HfCoAs (Pnma)

The starting structure is Materials Project mp-9801.

VASP relaxed the atoms and the lattice in PBE, with PBE PAW potentials (Co, As, Hf_pv), a 520 eV cutoff, Gaussian smearing of 0.1 eV and 4×7×4 k-points along the computed cell's own vectors. The spins are collinear and spin–orbit coupling is left out, so no moment has an orbital part. An atom's moment is the part within a sphere round it, so the atoms' moments needn't add up to the cell's.

Computing times, on virtual CPUs of a shared Intel Xeon server
Method | k-points | Work | Runs | Total CPU time
PBE (VASP) | 4×7×4 | 1 cell of 12 atoms, relaxed | 8 | 3.7 h
A total includes any relaxation, mostly from another method's geometry, and further runs for band edges, spin states, other properties or references, whose cells and meshes can differ.

The PBE formation energy is against the pure elements, each relaxed by the same method, and has no fitted corrections. In a test on known compounds, such values lay typically 0.05 eV per atom from measured enthalpies, and over 0.18 in one case of ten. It doesn't show whether the crystal is stable against other compounds.

The crystal is orthorhombic (Pnma). Its 12-atom cell in fractional coordinates:
a, b, c = 6.466, 3.821, 7.253 Å; α, β, γ = 90°, 90°, 90°
Co 0.6389 0.25 0.5636
Co 0.3611 0.75 0.4364
Co 0.1389 0.25 0.9364
Co 0.8611 0.75 0.0636
As 0.7321 0.75 0.3841
As 0.2679 0.25 0.6159
As 0.2321 0.75 0.1159
As 0.7679 0.25 0.8841
Hf 0.5201 0.25 0.1869
Hf 0.4799 0.75 0.8131
Hf 0.0201 0.25 0.3131
Hf 0.9799 0.75 0.6869

Spin moments in μB, in the same order of atoms:
PBE: 0.00 0.00 0.00 0.00 0.00 0.00 0.00 0.00 0.00 0.00 0.00 0.00

Net spin moment of the 12-atom cell: PBE gives 0.00 μB
Formation energy: PBE gives −0.809 eV/atom
Volume: PBE gives 14.93 Å³ per atom

In PBE the state given has no atom with a moment of 0.1 μB or more, and a gap at the computed k-points. Its spins started with sizes of 2.5 μB on Co. The crystal was first relaxed from a start with parallel spins, and two other patterns of signs were then tried at that geometry. Both ended with much the same moments as the first. An order that wasn't tried may lie lower. The relaxation kept the symmetry of the atoms and their starting spins. Any distortions of under 0.02 Å were then averaged out.